Relaxed structures: In4P2AsSb

In In4P2AsSb, one As atom in 6 (site 2 of 2) was replaced by C, Ge or Se. All runs used one cell of 48 atoms, in which the atoms and the lattice relaxed.

In4P2AsSb (Cm), relaxed in r2SCAN:
{"group": "Cm", "cell": {"a": 7.484, "b": 4.323, "c": 28.482, "beta": 95.01}, "sites": [["As", "2a", 0.1212, 0.5, 0.8637], ["As", "2a", 0.2464, 0, 0.7394], ["In", "2a", 0.0901, 0.5, 0.7702], ["In", "2a", 0.0974, 0, 0.2923], ["In", "2a", 0.2154, 0, 0.646], ["In", "2a", 0.225, 0.5, 0.1749], ["In", "2a", 0.3427, 0.5, 0.5282], ["In", "2a", 0.3453, 0, 0.0353], ["In", "2a", 0.4649, 0.5, 0.8947], ["In", "2a", 0.4701, 0, 0.4103], ["P", "2a", 0.0002, 0.5, 0.5006], ["P", "2a", 0.1275, 0, 0.3826], ["P", "2a", 0.2548, 0.5, 0.2645], ["P", "2a", 0.3728, 0.5, 0.6186], ["Sb", "2a", 0.3778, 0, 0.134], ["Sb", "2a", 0.4983, 0.5, 0.9946]]}

In4P2AsSb (Cm), relaxed in PBEsol:
{"group": "Cm", "cell": {"a": 7.448, "b": 4.301, "c": 28.338, "beta": 95.01}, "sites": [["As", "2a", 0.2537, 0.5, 0.2611], ["As", "2a", 0.3789, 0, 0.1365], ["In", "2a", 0.0299, 0.5, 0.5897], ["In", "2a", 0.0352, 0, 0.1055], ["In", "2a", 0.1547, 0.5, 0.9644], ["In", "2a", 0.1574, 0, 0.4722], ["In", "2a", 0.2748, 0, 0.8243], ["In", "2a", 0.2849, 0.5, 0.3547], ["In", "2a", 0.4024, 0.5, 0.7073], ["In", "2a", 0.41, 0, 0.2302], ["P", "2a", 0.1272, 0, 0.3816], ["P", "2a", 0.245, 0, 0.7348], ["P", "2a", 0.3724, 0.5, 0.617], ["P", "2a", 0.4998, 0, 0.4994], ["Sb", "2a", 0.0018, 0, 0.0055], ["Sb", "2a", 0.122, 0.5, 0.8658]]}

C substituting for As (site 2 of 2) in In4P2AsSb (Cm), 1 in 6, relaxed in r2SCAN:
48
Lattice="6.406 -3.7002 -0.0006 -0.0015 7.3978 -0.0006 2.1312 1.2305 28.3278" pbc="T T T"
In 6.405 -1.235 0.886
In 4.268 2.464 0.884
In 2.132 6.164 0.884
Sb 6.415 -1.229 3.718
Sb 4.269 2.452 3.717
Sb 2.122 6.17 3.717
In 4.267 4.93 4.925
In 2.134 1.232 4.957
In 6.404 1.231 4.957
P 2.134 1.232 7.49
P 6.404 1.232 7.489
P 4.268 4.93 7.467
In 4.27 -0.007 8.303
In 2.136 3.699 8.304
In 6.399 3.7 8.303
P 4.27 -0.003 10.854
P 2.133 3.698 10.854
P 6.402 3.699 10.854
In 6.405 -1.235 11.678
In 4.268 2.464 11.671
In 2.132 6.164 11.671
P 6.405 -1.235 14.23
P 4.268 2.464 14.219
P 2.132 6.164 14.219
In 2.137 1.23 15.042
In 6.403 1.235 15.041
In 4.264 4.928 15.04
P 2.146 1.224 17.592
P 6.403 1.245 17.592
P 4.255 4.923 17.591
In 4.287 -0.013 18.411
In 2.114 3.687 18.411
In 6.402 3.718 18.41
As 4.313 -0.028 21.039
As 2.088 3.672 21.039
As 6.402 3.748 21.039
In 4.266 2.463 21.884
In 2.13 6.163 21.884
In 6.402 -1.236 22.172
C 6.403 -1.235 24.406
As 4.268 2.464 24.512
As 2.132 6.163 24.512
In 8.242 -2.298 25.08
In 6.402 0.888 25.08
In 4.562 5.1 25.08
Sb 2.12 1.237 27.993
Sb 6.401 1.216 27.993
Sb 4.276 4.935 27.992

C substituting for As (site 2 of 2) in In4P2AsSb (Cm), 1 in 6, relaxed in PBEsol:
48
Lattice="6.3715 -3.6804 -0.0006 -0.0016 7.3581 -0.0006 2.1195 1.2237 28.24" pbc="T T T"
In 6.366 -1.231 0.889
In 4.245 2.454 0.888
In 2.123 6.128 0.888
Sb 6.382 -1.221 3.705
Sb 4.245 2.437 3.704
Sb 2.108 6.138 3.704
In 4.244 4.903 4.918
In 2.122 1.224 4.955
In 6.368 1.224 4.954
P 4.244 4.904 7.447
P 2.123 1.225 7.474
P 6.369 1.225 7.473
In 4.247 -0.008 8.28
In 2.125 3.68 8.28
In 6.364 3.681 8.28
P 4.247 -0.004 10.822
P 2.122 3.678 10.822
P 6.367 3.679 10.821
In 6.37 -1.228 11.639
In 4.245 2.45 11.631
In 2.12 6.131 11.631
P 6.37 -1.228 14.184
P 4.245 2.451 14.172
P 2.121 6.131 14.172
In 2.125 1.223 14.986
In 6.369 1.228 14.985
In 4.241 4.901 14.984
P 2.134 1.218 17.531
P 6.369 1.238 17.531
P 4.232 4.896 17.529
In 4.263 -0.013 18.34
In 2.103 3.667 18.339
In 6.368 3.697 18.339
As 4.294 -0.03 20.966
As 2.073 3.65 20.966
As 6.368 3.732 20.965
In 4.243 2.45 21.831
In 2.119 6.13 21.831
In 6.368 -1.229 22.119
C 6.369 -1.229 24.333
As 4.245 2.45 24.448
As 2.12 6.131 24.448
In 8.194 -2.284 25.007
In 6.368 0.879 25.007
In 4.541 5.075 25.007
Sb 2.111 1.228 27.897
Sb 6.366 1.213 27.897
Sb 4.249 4.906 27.896

Ge substituting for As (site 2 of 2) in In4P2AsSb (Cm), 1 in 6, relaxed in r2SCAN:
48
Lattice="6.4636 -3.7357 -0.0013 -0.0034 7.4655 -0.0013 2.1449 1.2383 28.4878" pbc="T T T"
In 6.444 -1.258 0.996
In 4.305 2.502 0.997
In 2.164 6.21 0.997
Sb 6.454 -1.252 3.818
Sb 4.304 2.491 3.819
Sb 2.154 6.216 3.819
In 2.149 1.241 5.007
In 6.457 1.238 5.005
In 4.301 4.972 5.023
P 2.151 1.242 7.548
P 6.459 1.239 7.547
P 4.303 4.974 7.56
In 4.304 -0.001 8.353
In 2.147 3.729 8.353
In 6.459 3.726 8.352
P 4.304 -0.003 10.907
P 2.149 3.73 10.907
P 6.458 3.727 10.906
In 6.458 -1.25 11.704
In 4.303 2.485 11.707
In 2.148 6.218 11.707
P 6.459 -1.25 14.256
P 4.303 2.485 14.261
P 2.148 6.218 14.261
In 2.148 1.242 15.058
In 6.457 1.237 15.056
In 4.303 4.973 15.057
P 2.145 1.243 17.612
P 6.457 1.234 17.611
P 4.305 4.975 17.611
In 4.298 -0.002 18.409
In 2.153 3.732 18.409
In 6.455 3.721 18.408
As 4.306 -0.007 21.043
As 2.144 3.727 21.043
As 6.455 3.731 21.042
In 4.301 2.483 21.94
In 2.145 6.217 21.94
In 6.456 -1.251 21.984
Ge 6.458 -1.25 24.587
As 4.302 2.484 24.599
As 2.147 6.217 24.599
In 6.454 1.201 25.425
In 2.115 1.257 25.426
In 4.331 4.99 25.427
Sb 2.162 1.228 28.306
Sb 6.453 1.257 28.305
Sb 4.28 4.96 28.306

Ge substituting for As (site 2 of 2) in In4P2AsSb (Cm), 1 in 6, relaxed in PBEsol:
48
Lattice="6.4275 -3.7127 -0.0008 -0.0016 7.4227 -0.0008 2.1368 1.2337 28.4327" pbc="T T T"
In 6.409 -1.249 1.009
In 4.282 2.49 1.009
In 2.155 6.175 1.009
Sb 6.419 -1.243 3.82
Sb 4.283 2.48 3.821
Sb 2.146 6.181 3.821
In 2.14 1.236 5.024
In 6.424 1.234 5.024
In 4.281 4.946 5.044
P 2.14 1.236 7.549
P 6.425 1.235 7.548
P 4.282 4.947 7.564
In 4.282 0.001 8.351
In 2.138 3.709 8.351
In 6.426 3.707 8.35
P 4.282 -0.001 10.893
P 2.139 3.71 10.893
P 6.425 3.708 10.893
In 6.424 -1.24 11.685
In 4.282 2.473 11.688
In 2.139 6.184 11.688
P 6.425 -1.24 14.228
P 4.282 2.473 14.232
P 2.139 6.184 14.232
In 2.138 1.236 15.02
In 6.424 1.233 15.02
In 4.282 4.947 15.02
P 2.135 1.238 17.568
P 6.424 1.23 17.567
P 4.285 4.949 17.568
In 4.276 0.001 18.355
In 2.144 3.712 18.355
In 6.423 3.702 18.354
As 4.285 -0.005 20.987
As 2.135 3.707 20.987
As 6.423 3.712 20.986
In 6.423 -1.241 21.924
In 4.28 2.471 21.889
In 2.137 6.183 21.889
Ge 6.423 -1.241 24.522
As 4.28 2.472 24.541
As 2.137 6.183 24.541
In 6.422 1.199 25.373
In 2.108 1.251 25.374
In 4.309 4.962 25.374
Sb 2.154 1.222 28.244
Sb 6.42 1.253 28.243
Sb 4.259 4.934 28.244

Se substituting for As (site 2 of 2) in In4P2AsSb (Cm), 1 in 6, relaxed in r2SCAN:
48
Lattice="6.5216 -3.7645 -0.0007 0.0007 7.5301 -0.0007 2.1697 1.2527 28.2272" pbc="T T T"
In 6.538 -1.245 1.022
In 4.347 2.49 1.021
In 2.157 6.284 1.021
Sb 6.521 -1.255 3.814
Sb 4.346 2.507 3.813
Sb 2.17 6.275 3.813
In 4.346 5.019 4.944
In 2.172 1.254 4.951
In 6.52 1.254 4.95
P 2.172 1.254 7.489
P 6.52 1.254 7.488
P 4.346 5.019 7.484
In 4.346 -0.002 8.247
In 2.172 3.764 8.247
In 6.519 3.765 8.246
P 4.346 -0.001 10.812
P 2.172 3.764 10.812
P 6.52 3.764 10.812
In 6.52 -1.256 11.568
In 4.346 2.509 11.567
In 2.172 6.274 11.567
P 6.52 -1.255 14.137
P 4.346 2.509 14.136
P 2.172 6.274 14.136
In 2.173 1.254 14.883
In 6.52 1.255 14.882
In 4.346 5.019 14.882
P 2.172 1.254 17.463
P 6.52 1.254 17.463
P 4.347 5.019 17.463
In 4.347 -0.001 18.18
In 2.172 3.764 18.18
In 6.521 3.765 18.18
As 4.338 0.004 20.864
As 2.181 3.769 20.863
As 6.52 3.755 20.863
In 6.52 -1.255 21.604
In 4.346 2.509 21.683
In 2.172 6.274 21.683
Se 6.521 -1.255 24.392
As 4.345 2.509 24.354
As 2.172 6.273 24.354
In 2.248 1.21 25.308
In 6.52 1.342 25.307
In 4.271 4.976 25.307
Sb 8.672 -2.502 28.111
Sb 6.517 1.232 28.111
Sb 4.36 5.027 28.111

Se substituting for As (site 2 of 2) in In4P2AsSb (Cm), 1 in 6, relaxed in PBEsol:
48
Lattice="6.4872 -3.7443 -0.0011 0.0009 7.4902 -0.0011 2.1555 1.2445 28.0931" pbc="T T T"
In 6.506 -1.237 1.023
In 4.324 2.473 1.021
In 2.142 6.253 1.021
Sb 6.486 -1.248 3.799
Sb 4.322 2.493 3.798
Sb 2.158 6.241 3.798
In 2.16 1.247 4.935
In 6.485 1.248 4.934
In 4.323 4.992 4.927
P 2.159 1.247 7.461
P 6.484 1.247 7.46
P 4.322 4.992 7.455
In 4.322 -0.002 8.212
In 2.16 3.744 8.213
In 6.484 3.745 8.211
P 4.322 -0.002 10.766
P 2.16 3.743 10.766
P 6.484 3.744 10.765
In 6.484 -1.249 11.511
In 4.322 2.495 11.51
In 2.16 6.24 11.51
P 6.484 -1.249 14.069
P 4.322 2.495 14.067
P 2.16 6.24 14.067
In 2.16 1.246 14.805
In 6.485 1.248 14.804
In 4.322 4.992 14.804
P 2.159 1.246 17.373
P 6.484 1.247 17.372
P 4.322 4.992 17.372
In 4.323 -0.002 18.083
In 2.159 3.743 18.083
In 6.485 3.745 18.082
As 4.313 0.003 20.753
As 2.168 3.748 20.752
As 6.484 3.734 20.751
In 6.485 -1.249 21.51
In 4.322 2.495 21.579
In 2.159 6.24 21.579
As 4.32 2.495 24.236
As 2.158 6.239 24.236
Se 6.485 -1.249 24.275
In 2.23 1.205 25.189
In 6.484 1.33 25.188
In 4.252 4.951 25.188
Sb 8.62 -2.489 27.979
Sb 6.479 1.22 27.979
Sb 4.337 5 27.979
